HfCu6Sb (P4/mmm)

HfCu6Sb was modelled from HfNi6Sb (P4/mmm) by replacing Ni by Cu.

How was it computed?
Structure relaxed by r2SCAN in the program VASP. Relaxed separately: N12 (VASP).

Computing times, on virtual CPUs of a shared Intel Xeon server
Method | k-points | One run
r2SCAN (VASP) | 10×10×5 | not given
r2SCAN (GPAW) | 10×10×5 | 2.3 min on 8 CPUs
N12 (VASP) | 10×10×5 | not given
rSCAN (VASP) | 10×10×5 | not given
One run is the wall time to compute the 8-atom cell from scratch, at fixed geometry with those k-points, plus any analysis of its bands, orbitals and charges, which differs between methods.

N12 is a nonseparable gradient functional of the Minnesota family, fitted to molecules and solids. The density of states is a broadened average over interpolated bands, and can be 20% or more from the value at the Fermi level itself.

Where are the atoms?
The crystal is tetragonal (P4/mmm). Its primitive cell in extended XYZ format, in Å:
8
Lattice="4.0708 0 0 0 4.0708 0 0 0 6.8577" pbc="T T T"
Cu 2.035 2.035 0
Cu 2.035 2.035 3.429
Cu 0 2.035 1.713
Cu 0 2.035 5.145
Cu 2.035 0 1.713
Cu 2.035 0 5.145
Sb 0 0 3.429
Hf 0 0 0

What does the calculation predict?
Formation energy (eV/atom): r2SCAN gives 0.037, N12 gives −0.014
Volume per atom (Å³): r2SCAN gives 14.21, N12 gives 14.13
Density of states at E_F (states/eV per atom): r2SCAN gives 0.33, N12 gives 0.32

It has no band gap in r2SCAN, and the states at the Fermi level are mainly Cu d and Hf d. The machine-learned potential SevenNet-l3i5 has no result, as it relaxes the crystal to another structure.

What is known of its stability?
In r2SCAN it is unstable against its elements.